Relaxed structures: BaGa3

The outermost plane of Ga on both faces of a (10-11) film of BaGa3 was replaced by Al, Ge or Sn. The film has 16 atoms in its cell. They relaxed, at the in-plane lattice that an earlier step gave it.

A (10-11) film of BaGa3, about 7 Å thick, relaxed in PBEsol:
16
Lattice="7.1879 0 0 -3.594 7.6592 0 0 0 19.3795" pbc="T T F"
Ga 1.326 2.483 6.635
Ga 5.862 2.483 6.635
Ba 3.594 4.824 7.398
Ga 0 4.43 7.94
Ba 3.594 0.264 8.024
Ga 0 0.662 8.095
Ga 1.486 2.544 9.379
Ga 5.702 2.544 9.379
Ga -1.486 5.257 10
Ga 1.486 5.257 10
Ga 0 7.139 11.285
Ga 0 3.371 11.44
Ba 3.594 7.537 11.356
Ba 3.594 2.977 11.982
Ga -1.326 5.317 12.745
Ga 1.326 5.317 12.745

A (10-11) film of BaGa3, about 7 Å thick, relaxed in r2SCAN:
16
Lattice="7.1879 0 0 -3.594 7.6592 0 0 0 19.3795" pbc="T T F"
Ga 1.301 2.516 6.574
Ga 5.887 2.516 6.574
Ba 3.594 4.872 7.347
Ga 0 4.474 7.917
Ba 3.594 0.276 7.992
Ga 0 0.703 8.069
Ga 1.458 2.582 9.331
Ga 5.73 2.582 9.331
Ga -1.458 5.219 10.048
Ga 1.458 5.219 10.048
Ga 0 7.098 11.311
Ba 3.594 7.525 11.388
Ga 0 3.327 11.462
Ba 3.594 2.929 12.032
Ga -1.301 5.285 12.805
Ga 1.301 5.285 12.805

A (10-11) film of BaGa3, about 7 Å thick, with Al for the outermost Ga, relaxed in PBEsol:
16
Lattice="7.1879 0 0 -3.594 7.6592 0 0 0 19.1089" pbc="T T F"
Al 1.35 2.507 6.506
Al 5.838 2.507 6.506
Ba 3.594 4.93 7.309
Ga 0 4.466 7.767
Ga 0 0.678 7.899
Ba 3.594 0.244 7.955
Ga 1.471 2.566 9.213
Ga 5.717 2.566 9.213
Ga -1.471 5.235 9.896
Ga 1.471 5.235 9.896
Ga 0 7.122 11.21
Ba 3.594 7.556 11.154
Ga 0 3.335 11.342
Ba 3.594 2.87 11.799
Al -1.35 5.294 12.603
Al 1.35 5.294 12.603

A (10-11) film of BaGa3, about 7 Å thick, with Al for the outermost Ga, relaxed in r2SCAN:
16
Lattice="7.1879 0 0 -3.594 7.6592 0 0 0 19.1089" pbc="T T F"
Al 1.322 2.533 6.429
Al 5.866 2.533 6.429
Ba 3.594 4.972 7.272
Ga 0 4.486 7.752
Ba 3.594 0.255 7.917
Ga 0 0.726 7.88
Ga 1.452 2.6 9.158
Ga 5.736 2.6 9.158
Ga -1.452 5.2 9.951
Ga 1.452 5.2 9.951
Ga 0 7.075 11.229
Ba 3.594 7.545 11.192
Ga 0 3.315 11.357
Ba 3.594 2.829 11.837
Al -1.322 5.267 12.68
Al 1.322 5.267 12.68

A (10-11) film of BaGa3, about 7 Å thick, with Ge for the outermost Ga, relaxed in PBEsol:
16
Lattice="7.1879 0 0 -3.594 7.6592 0 0 0 19.1089" pbc="T T F"
Ge 1.254 2.582 6.689
Ge 5.934 2.582 6.689
Ba 3.594 4.844 7.266
Ga 0 4.812 7.421
Ba 3.594 0.41 7.964
Ga 0 0.658 7.953
Ga 1.408 2.593 9.375
Ga 5.78 2.593 9.375
Ga -1.408 5.208 9.734
Ga 1.408 5.208 9.734
Ba 3.594 7.391 11.145
Ga 0 7.143 11.156
Ga 0 2.989 11.688
Ba 3.594 2.957 11.843
Ge -1.254 5.219 12.42
Ge 1.254 5.219 12.42

A (10-11) film of BaGa3, about 7 Å thick, with Ge for the outermost Ga, relaxed in r2SCAN:
16
Lattice="7.1879 0 0 -3.594 7.6592 0 0 0 19.1089" pbc="T T F"
Ge 1.246 2.608 6.659
Ge 5.942 2.608 6.659
Ba 3.594 4.912 7.198
Ga 0 4.834 7.367
Ba 3.594 0.429 7.949
Ga 0 0.701 7.922
Ga 1.387 2.615 9.37
Ga 5.801 2.615 9.37
Ga -1.387 5.186 9.739
Ga 1.387 5.186 9.739
Ga 0 7.1 11.186
Ba 3.594 7.372 11.16
Ga 0 2.967 11.742
Ba 3.594 2.889 11.91
Ge -1.246 5.193 12.45
Ge 1.246 5.193 12.45

A (10-11) film of BaGa3, about 7 Å thick, with Sn for the outermost Ga, relaxed in PBEsol:
16
Lattice="7.1879 0 0 -3.594 7.6592 0 0 0 19.1089" pbc="T T F"
Sn 1.443 2.596 6.349
Sn 5.745 2.596 6.349
Ba 3.594 5.034 7.304
Ga 0 4.666 7.731
Ga 0 0.741 7.905
Ba 3.594 0.287 8.019
Ga 1.53 2.581 9.234
Ga 5.658 2.581 9.234
Ga -1.53 5.22 9.874
Ga 1.53 5.22 9.874
Ba 3.594 7.514 11.09
Ga 0 7.06 11.204
Ga 0 3.135 11.378
Ba 3.594 2.767 11.805
Sn -1.443 5.205 12.76
Sn 1.443 5.205 12.76

A (10-11) film of BaGa3, about 7 Å thick, with Sn for the outermost Ga, relaxed in r2SCAN:
16
Lattice="7.1879 0 0 -3.594 7.6592 0 0 0 19.1089" pbc="T T F"
Sn 1.445 2.603 6.268
Sn 5.743 2.603 6.268
Ba 3.594 5.084 7.266
Ga 0 4.585 7.821
Ga 0 0.802 7.865
Ba 3.594 0.251 7.987
Ga 1.567 2.593 9.175
Ga 5.621 2.593 9.175
Ga -1.567 5.207 9.933
Ga 1.567 5.207 9.933
Ba 3.594 7.549 11.122
Ga 0 6.999 11.244
Ga 0 3.216 11.288
Ba 3.594 2.717 11.843
Sn -1.445 5.198 12.841
Sn 1.445 5.198 12.841
